Relaxed structures: Pb2ZrNbO6

In Pb2ZrNbO6, one Pb atom in 8 (site 1 of 2) was replaced by In, Au or Bi. All runs used one cell of 40 atoms, in which the atoms and the lattice relaxed.

Pb2ZrNbO6 (R3m), relaxed in r2SCAN:
{"group": "R3m", "cell": {"a": 5.814, "c": 14.429}, "sites": [["Nb", "3a", 0, 0, 0.5064], ["O", "9b", 0.1678, 0.3357, 0.5804], ["O", "9b", 0.1743, 0.3485, 0.084], ["Pb", "3a", 0, 0, 0.2804], ["Pb", "3a", 0, 0, 0.7803], ["Zr", "3a", 0, 0, 0.0075]]}

Pb2ZrNbO6 (R3m), relaxed in HSE12s:
{"group": "R3m", "cell": {"a": 5.778, "c": 14.296}, "sites": [["Nb", "3a", 0, 0, 0.4935], ["O", "9b", 0.0014, 0.5007, 0.7528], ["O", "9b", 0.0159, 0.5079, 0.2489], ["Pb", "3a", 0, 0, 0.2208], ["Pb", "3a", 0, 0, 0.7204], ["Zr", "3a", 0, 0, 0.9924]]}

Pb2ZrNbO6 (R3m), relaxed in HSE06:
{"group": "R3m", "cell": {"a": 5.799, "c": 14.353}, "sites": [["Nb", "3a", 0, 0, 0.4937], ["O", "9b", 0.0011, 0.5005, 0.7527], ["O", "9b", 0.0151, 0.5076, 0.2489], ["Pb", "3a", 0, 0, 0.2206], ["Pb", "3a", 0, 0, 0.7202], ["Zr", "3a", 0, 0, 0.9927]]}

In substituting for Pb (site 1 of 2) in Pb2ZrNbO6 (R3m), 1 in 8, relaxed in r2SCAN:
{"group": "R3m", "cell": {"a": 11.629, "c": 14.391}, "sites": [["In", "3a", 0, 0, 0.768], ["Nb", "3a", 0, 0, 0.5066], ["Nb", "9b", 0.1668, 0.3336, 0.8417], ["O", "9b", 0.0793, 0.1586, 0.417], ["O", "9b", 0.0862, 0.1723, 0.9174], ["O", "9b", 0.1692, 0.0846, 0.5791], ["O", "9b", 0.173, 0.0865, 0.0837], ["O", "18c", 0.0021, 0.2484, 0.2471], ["O", "18c", 0.0094, 0.2611, 0.7501], ["Pb", "3a", 0, 0, 0.2801], ["Pb", "9b", 0.0019, 0.5009, 0.779], ["Pb", "9b", 0.1672, 0.3344, 0.6161], ["Zr", "3a", 0, 0, 0.0052], ["Zr", "9b", 0.167, 0.334, 0.342]]}

In substituting for Pb (site 1 of 2) in Pb2ZrNbO6 (R3m), 1 in 8, relaxed in PBEsol:
{"group": "R3m", "cell": {"a": 11.562, "c": 14.324}, "sites": [["In", "3a", 0, 0, 0.7643], ["Nb", "3a", 0, 0, 0.5062], ["Nb", "9b", 0.167, 0.3341, 0.8411], ["O", "9b", 0.0796, 0.1591, 0.4178], ["O", "9b", 0.0865, 0.173, 0.9187], ["O", "9b", 0.1683, 0.0842, 0.5801], ["O", "9b", 0.1723, 0.0861, 0.0849], ["O", "18c", 0.0017, 0.2485, 0.248], ["O", "18c", 0.009, 0.2607, 0.7512], ["Pb", "3a", 0, 0, 0.2781], ["Pb", "9b", 0.003, 0.5015, 0.7766], ["Pb", "9b", 0.1675, 0.335, 0.6136], ["Zr", "3a", 0, 0, 0.0042], ["Zr", "9b", 0.1671, 0.3341, 0.3415]]}

In substituting for Pb (site 1 of 2) in Pb2ZrNbO6 (R3m), 1 in 8, relaxed in HSE06:
{"group": "R3m", "cell": {"a": 11.614, "c": 14.349}, "sites": [["In", "3a", 0, 0, 0.7625], ["Nb", "3a", 0, 0, 0.5064], ["Nb", "9b", 0.0038, 0.5019, 0.5103], ["O", "9b", 0.0795, 0.159, 0.4199], ["O", "9b", 0.086, 0.172, 0.9145], ["O", "9b", 0.1687, 0.0844, 0.5814], ["O", "9b", 0.173, 0.0865, 0.0806], ["O", "18c", 0.0022, 0.2443, 0.246], ["O", "18c", 0.0103, 0.2644, 0.7486], ["Pb", "3a", 0, 0, 0.2801], ["Pb", "9b", 0.0002, 0.5001, 0.7814], ["Pb", "9b", 0.0066, 0.5033, 0.2843], ["Zr", "3a", 0, 0, 0.0101], ["Zr", "9b", 0.0015, 0.5007, 0.009]]}

Au substituting for Pb (site 1 of 2) in Pb2ZrNbO6 (R3m), 1 in 8, relaxed in r2SCAN:
{"group": "R3m", "cell": {"a": 11.66, "c": 14.197}, "sites": [["Au", "3a", 0, 0, 0.2789], ["Nb", "3a", 0, 0, 0.476], ["Nb", "9b", 0.0017, 0.5008, 0.4852], ["O", "9b", 0.086, 0.1721, 0.9193], ["O", "9b", 0.0936, 0.1872, 0.4319], ["O", "9b", 0.1585, 0.0792, 0.5801], ["O", "9b", 0.1754, 0.0877, 0.0834], ["O", "18c", 0.073, 0.3937, 0.9161], ["O", "18c", 0.0902, 0.4231, 0.4174], ["Pb", "3a", 0, 0, 0.7105], ["Pb", "9b", 0.0004, 0.5002, 0.2256], ["Pb", "9b", 0.0015, 0.5007, 0.7135], ["Zr", "3a", 0, 0, 0.9936], ["Zr", "9b", 0.0044, 0.5022, 0.9841]]}

Au substituting for Pb (site 1 of 2) in Pb2ZrNbO6 (R3m), 1 in 8, relaxed in PBEsol:
{"group": "R3m", "cell": {"a": 11.589, "c": 14.128}, "sites": [["Au", "3a", 0, 0, 0.2805], ["Nb", "3a", 0, 0, 0.478], ["Nb", "9b", 0.0029, 0.5014, 0.4858], ["O", "9b", 0.0858, 0.1716, 0.9177], ["O", "9b", 0.0936, 0.1872, 0.4323], ["O", "9b", 0.1584, 0.0792, 0.5795], ["O", "9b", 0.1753, 0.0876, 0.0825], ["O", "18c", 0.073, 0.394, 0.9149], ["O", "18c", 0.0904, 0.423, 0.416], ["Pb", "3a", 0, 0, 0.7127], ["Pb", "9b", 0.0005, 0.5003, 0.7154], ["Pb", "9b", 0.1671, 0.3341, 0.5613], ["Zr", "3a", 0, 0, 0.9951], ["Zr", "9b", 0.0047, 0.5024, 0.9846]]}

Au substituting for Pb (site 1 of 2) in Pb2ZrNbO6 (R3m), 1 in 8, relaxed in HSE06:
{"group": "R3m", "cell": {"a": 11.632, "c": 14.163}, "sites": [["Au", "3a", 0, 0, 0.2793], ["Nb", "3a", 0, 0, 0.4765], ["Nb", "9b", 0.0009, 0.5004, 0.485], ["O", "9b", 0.0861, 0.1722, 0.9199], ["O", "9b", 0.0937, 0.1873, 0.4317], ["O", "9b", 0.1583, 0.0792, 0.5799], ["O", "9b", 0.176, 0.088, 0.0838], ["O", "18c", 0.0002, 0.2431, 0.7511], ["O", "18c", 0.073, 0.3941, 0.916], ["Pb", "3a", 0, 0, 0.71], ["Pb", "9b", 0.001, 0.5005, 0.2251], ["Pb", "9b", 0.1669, 0.3338, 0.046], ["Zr", "3a", 0, 0, 0.9927], ["Zr", "9b", 0.0038, 0.5019, 0.9844]]}

Bi substituting for Pb (site 1 of 2) in Pb2ZrNbO6 (R3m), 1 in 8, relaxed in r2SCAN:
{"group": "R3m", "cell": {"a": 11.718, "c": 14.193}, "sites": [["Bi", "3a", 0, 0, 0.269], ["Nb", "3a", 0, 0, 0.4731], ["Nb", "9b", 0.0084, 0.5042, 0.4837], ["O", "9b", 0.0847, 0.1693, 0.9201], ["O", "9b", 0.0958, 0.1917, 0.435], ["O", "9b", 0.1613, 0.0806, 0.5798], ["O", "9b", 0.1815, 0.0907, 0.0831], ["O", "18c", 0.0709, 0.3892, 0.9169], ["O", "18c", 0.0922, 0.4248, 0.4171], ["Pb", "3a", 0, 0, 0.7063], ["Pb", "9b", 0.0013, 0.5007, 0.2284], ["Pb", "9b", 0.0035, 0.5017, 0.7145], ["Zr", "3a", 0, 0, 0.9954], ["Zr", "9b", 0.007, 0.5035, 0.9825]]}

Bi substituting for Pb (site 1 of 2) in Pb2ZrNbO6 (R3m), 1 in 8, relaxed in PBEsol:
{"group": "R3m", "cell": {"a": 11.666, "c": 14.046}, "sites": [["Bi", "3a", 0, 0, 0.2663], ["Nb", "3a", 0, 0, 0.4736], ["Nb", "9b", 0.0099, 0.505, 0.4852], ["O", "9b", 0.0844, 0.1688, 0.9197], ["O", "9b", 0.0962, 0.1923, 0.4338], ["O", "9b", 0.1603, 0.0802, 0.5774], ["O", "9b", 0.182, 0.091, 0.0829], ["O", "18c", 0.0726, 0.3914, 0.9158], ["O", "18c", 0.0937, 0.4256, 0.4158], ["Pb", "3a", 0, 0, 0.709], ["Pb", "9b", 0.1668, 0.3335, 0.0515], ["Pb", "9b", 0.1674, 0.3348, 0.5636], ["Zr", "3a", 0, 0, 0.9991], ["Zr", "9b", 0.0044, 0.5022, 0.983]]}

Bi substituting for Pb (site 1 of 2) in Pb2ZrNbO6 (R3m), 1 in 8, relaxed in HSE12s:
{"group": "R3m", "cell": {"a": 11.638, "c": 14.123}, "sites": [["Bi", "3a", 0, 0, 0.272], ["Nb", "3a", 0, 0, 0.476], ["Nb", "9b", 0.0073, 0.5036, 0.4836], ["O", "9b", 0.0849, 0.1698, 0.9202], ["O", "9b", 0.0956, 0.1912, 0.435], ["O", "9b", 0.1608, 0.0804, 0.5803], ["O", "9b", 0.1814, 0.0907, 0.0834], ["O", "18c", 0.0702, 0.3885, 0.9165], ["O", "18c", 0.0918, 0.4251, 0.4174], ["Pb", "3a", 0, 0, 0.7068], ["Pb", "9b", 0.0011, 0.5006, 0.2271], ["Pb", "9b", 0.0025, 0.5013, 0.713], ["Zr", "3a", 0, 0, 0.9947], ["Zr", "9b", 0.007, 0.5035, 0.9828]]}

Bi substituting for Pb (site 1 of 2) in Pb2ZrNbO6 (R3m), 1 in 8, relaxed in HSE06:
{"group": "R3m", "cell": {"a": 11.679, "c": 14.192}, "sites": [["Bi", "3a", 0, 0, 0.2719], ["Nb", "3a", 0, 0, 0.4751], ["Nb", "9b", 0.0073, 0.5037, 0.4834], ["O", "9b", 0.0848, 0.1696, 0.9202], ["O", "9b", 0.0955, 0.1911, 0.4351], ["O", "9b", 0.1613, 0.0807, 0.5803], ["O", "9b", 0.1812, 0.0906, 0.0836], ["O", "18c", 0, 0.2416, 0.7507], ["O", "18c", 0.0699, 0.3889, 0.9165], ["Pb", "3a", 0, 0, 0.7065], ["Pb", "9b", 0.0011, 0.5005, 0.2277], ["Pb", "9b", 0.0018, 0.5009, 0.7131], ["Zr", "3a", 0, 0, 0.9943], ["Zr", "9b", 0.007, 0.5035, 0.9826]]}
